Trigonal RuFeSi4 from first principles

This crystal was built from RuCoSi4 (R-3m; itself made from CoSi2 by substitution) by replacing Co by Fe.

How was it computed?
The geometry is from PBE (VASP, 450 eV cutoff) under symmetry constraints. Values from the machine-learned potential MACE-MPA-0 follow a separate relaxation.

Computing times, on virtual CPUs of a shared server
Method | k-points | One run
PBE (VASP) | 11×11×11 | 2.6 min on 1 CPU
MACE-MPA-0 | n/a | under 1 s on 1 CPU
One run is the wall time to compute the 6-atom cell from scratch, at fixed geometry with those k-points, plus any analysis of its bands, orbitals and charges, which differs between methods.

A machine-learned potential finds that this structure, once disturbed, distorts and gains at least 58 meV per atom. The density of states is a broadened average over interpolated bands, and can be 20% or more from the value at the Fermi level itself. The properties listed below are for a state with no moment on Fe.

Where are the atoms?
The crystal is trigonal (R-3m). Its primitive cell in POSCAR format:
RuFeSi4
1.0
-3.7146 0 0
1.8573 -3.2169 0
1.8573 1.0723 7.0435
Si Fe Ru
4 1 1
Direct
0.2175 0.1088 0.3263
0.7544 0.3772 0.1315
0.2456 0.6228 0.8685
0.7825 0.8912 0.6737
0 0 0
0 0.5 0.5

What is known of its stability?
At 0 K, MACE-MPA-0 finds it unstable against strain.

What does the calculation predict?
Formation energy (eV/atom): PBE gives −0.279, MACE-MPA-0 gives −0.281
Volume per atom (Å³): PBE gives 14.03, MACE-MPA-0 gives 14.19
Density of states at E_F (states/eV per atom): PBE gives 0.56

It has no band gap in PBE, and the states at the Fermi level are mainly Fe d and Ru d.